Bi3SbI12 (R3)

This crystal was built from BiI3 (R-3) by replacing 25% of the Bi by Sb in an ordered pattern.

Structure relaxed by PBE+D3(BJ) in the program GPAW. Also run on that structure: the hybrid HSE06 (VASP). Relaxed separately: the machine-learned potential PET-OMat-S+D3(BJ).

Computing times, on virtual CPUs of a shared server
Method | k-points | One run
PBE+D3(BJ) (GPAW) | 4×4×4 | 8.7 min on 8 CPUs
HSE06 (VASP) | 2×2×2 | not given
PET-OMat-S+D3(BJ) | n/a | under 1 s on 1 CPU
One run is the wall time to compute the 16-atom cell from scratch, at fixed geometry with those k-points, plus any analysis of its bands, orbitals and charges, which differs between methods.

Spin-orbit coupling is left out of the properties listed below, though the crystal holds Bi and I. The formation energy's elemental references include the I2 molecule.

data_Bi3SbI12
_symmetry_space_group_name_H-M 'R3'
_symmetry_Int_Tables_number 146
_cell_length_a 7.494
_cell_length_b 7.494
_cell_length_c 41.213
_cell_angle_alpha 90
_cell_angle_beta 90
_cell_angle_gamma 120
loop_
_atom_site_label
_atom_site_fract_x
_atom_site_fract_y
_atom_site_fract_z
I1 0.329 0.3302 0.21
I2 0.3313 0.3333 0.0441
I3 0.3374 0.0017 0.2893
I4 0.0032 0.3285 0.1233
Sb1 0 0 0.1666
Bi1 0 0 0.6667
Bi2 0 0 0.3332
Bi3 0 0 0.8334

Bi has 6 I at 3.09 to 3.11 Å; Sb has 6 I at 3.03 to 3.05 Å.

At 0 K, PET-OMat-S+D3(BJ) finds no imaginary vibration in a supercell of 64 atoms.

Method | Band gap (eV) | Formation energy (eV/atom) | Volume per atom (Å³) | Bulk modulus (GPa)
PBE+D3(BJ) | 2.15 | −0.773 | 41.75 | n/a
HSE06 | 2.78 | n/a | n/a | n/a
PET-OMat-S+D3(BJ) | n/a | −0.760 | 41.68 | 11

In PBE+D3(BJ) the gap is nearly direct in this ordered cell; the valence edge is mainly I p; the conduction edge is mainly I p, Sb p and Bi p.